Monoclinic Y6SiSe3S2 from first principles

The starting structure is a calculated one from the Alexandria database (agm004598369).

Method
VASP relaxed the cell in r2SCAN, with PBE PAW potentials (Si, S, Se, Y_sv), a 450 eV cutoff, Gaussian smearing of 0.1 eV. A copy was also relaxed with PBEsol (GPAW) and the machine-learned potential PET-MAD-S 1.6.

Computing times, on virtual CPUs of a shared Intel Xeon server
Method | k-points | One run
r2SCAN (VASP) | 6×6×5 | not given
r2SCAN (GPAW) | 6×6×5 | 10 min on 8 CPUs
PBEsol (GPAW) | 6×6×5 | 4.2 min on 6 CPUs
PET-MAD-S 1.6 | n/a | under 1 s on 1 CPU
One run is the wall time to compute the 12-atom cell from scratch, at fixed geometry with those k-points, plus any analysis of its bands, orbitals and charges, which differs between methods.

The formation energy's elemental references include the S8 molecule. The density of states is a broadened average over interpolated bands, and can be 20% or more from the value at the Fermi level itself.

Properties
Property | r2SCAN | PBEsol | PET-MAD-S 1.6
Formation energy (eV/atom) | −2.002 | −1.848 | −2.000
Volume per atom (Å³) | 23.29 | 22.33 | 23.31
Bulk modulus (GPa) | n/a | n/a | 75
Density of states within 0.4 eV of E_F (states/eV per atom) | 0.37 | 0.37 | n/a

It has no band gap in r2SCAN, and the states at the Fermi level are mainly Y d.

Stability
At 0 K, PET-MAD-S 1.6 finds no imaginary vibration in a supercell of 48 atoms.

Structure
data_Y6SiSe3S2
_symmetry_space_group_name_H-M 'C2/m'
_symmetry_Int_Tables_number 12
_cell_length_a 6.953
_cell_length_b 12.04
_cell_length_c 7.066
_cell_angle_alpha 90
_cell_angle_beta 109.09
_cell_angle_gamma 90
loop_
_atom_site_label
_atom_site_fract_x
_atom_site_fract_y
_atom_site_fract_z
Si1 0 0 0
S1 0 0.3333 0
Se1 0 0.5 0.5
Se2 0 0.1679 0.5
Y1 0.747 0 0.2302
Y2 0.2414 0.1649 0.2304